Relaxed structures: CdZnS2

In CdZnS2, every S atom was replaced by O, Se or Te. Each began in the structure of CdZnS2, and the atoms and the lattice relaxed within its symmetry.

CdZnO2 (P63mc), relaxed in PBE (VASP):
{"group": "P6_3mc", "cell": {"a": 3.432, "c": 11.465}, "sites": [["Cd", "2b", "1/3", "2/3", 0.746], ["O", "2a", 0, 0, 0.3278], ["O", "2b", "1/3", "2/3", 0.5518], ["Zn", "2a", 0, 0, 0.4995]]}

CdZnTe2 (P63mc), relaxed in PBE (VASP):
{"group": "P6_3mc", "cell": {"a": 4.52, "c": 14.871}, "sites": [["Cd", "2b", "1/3", "2/3", 0.748], ["Te", "2a", 0, 0, 0.3208], ["Te", "2b", "1/3", "2/3", 0.5556], ["Zn", "2a", 0, 0, 0.0006]]}

CdZnSe2 (P63mc), held on the lattice of CdZnS2, relaxed in PBE (VASP):
{"group": "P6_3mc", "cell": {"a": 4.013, "c": 13.247}, "sites": [["Cd", "2b", "1/3", "2/3", 0.7454], ["Se", "2a", 0, 0, 0.3237], ["Se", "2b", "1/3", "2/3", 0.5532], ["Zn", "2a", 0, 0, 0.0027]]}
